Relaxed structures: In5GaP6

Films of In5GaP6 with (10-10) faces were cut to different thicknesses. Each has the bulk's composition, and bare surfaces. Indices refer to the conventional cell of the ordered crystal (P31m). On the hexagonal axes of the simpler crystal in which In and Ga aren't told apart, (10-10) is of the type {11-20}. The in-plane lattice was held at the bulk's, and all atoms relaxed.

The (10-10) surface of In5GaP6 (P31m), 6.2 Å film, relaxed in PBE (Quantum ESPRESSO):
12
Lattice="7.1847 0 0 0 6.8097 0 0 0 17.1508" pbc="T T F"
P 4.958 2.561 6.25
P 2.165 5.97 6.428
In 4.458 0.166 6.855
In 2.71 3.54 6.854
P 1.208 2.303 8.575
In 5.956 3.253 8.575
P 6.098 5.893 8.575
Ga 1.264 6.638 8.575
In 4.458 0.166 10.296
In 2.71 3.54 10.297
P 2.165 5.97 10.723
P 4.958 2.561 10.901

The (10-10) surface of In5GaP6 (P31m), 12.5 Å film, relaxed in PBE (Quantum ESPRESSO):
24
Lattice="7.1847 0 0 0 6.8097 0 0 0 23.377" pbc="T T F"
P 4.923 2.598 6.218
P 2.211 6.01 6.474
In 4.457 0.247 6.982
In 2.739 3.599 6.966
In 6.004 3.345 8.437
Ga 1.22 6.727 8.523
P 1.19 2.348 8.563
P 6.119 5.941 8.589
P 2.322 5.935 10.526
P 4.788 2.527 10.586
In 2.347 3.342 10.661
In 4.789 6.751 10.686
In 5.939 3.342 12.716
In 1.196 6.751 12.691
P 1.195 2.527 12.791
P 5.914 5.935 12.851
P 4.782 2.348 14.814
P 2.526 5.941 14.788
In 2.412 3.345 14.94
Ga 4.812 6.727 14.854
In 0.865 0.247 16.395
In 6.332 3.599 16.411
P 5.803 6.01 16.903
P 1.331 2.598 17.159

The (10-10) surface of In5GaP6 (P31m), 18.7 Å film, relaxed in PBE (Quantum ESPRESSO):
36
Lattice="7.1847 0 0 0 6.8097 0 0 0 29.6032" pbc="T T F"
P 4.935 2.614 6.218
P 2.217 6.031 6.482
In 2.748 3.617 6.95
In 4.463 0.267 6.989
In 6.007 3.363 8.442
P 1.194 2.366 8.539
Ga 1.228 6.744 8.535
P 6.124 5.959 8.601
P 2.319 5.957 10.546
P 4.797 2.549 10.594
In 2.36 3.366 10.622
In 4.785 6.774 10.691
P 1.182 2.537 12.729
In 5.943 3.365 12.737
In 1.192 6.77 12.726
P 5.919 5.95 12.857
P 4.784 2.367 14.802
In 2.43 3.373 14.802
P 2.514 5.955 14.802
Ga 4.772 6.771 14.802
P 5.919 5.95 16.746
P 1.182 2.537 16.874
In 5.943 3.365 16.866
In 1.192 6.77 16.877
In 4.785 6.774 18.912
P 4.797 2.549 19.009
In 2.36 3.366 18.981
P 2.319 5.957 19.057
P 6.124 5.959 21.002
P 1.194 2.366 21.064
Ga 1.228 6.744 21.068
In 6.007 3.363 21.161
In 4.463 0.267 22.614
In 2.748 3.617 22.653
P 2.217 6.031 23.122
P 4.935 2.614 23.385
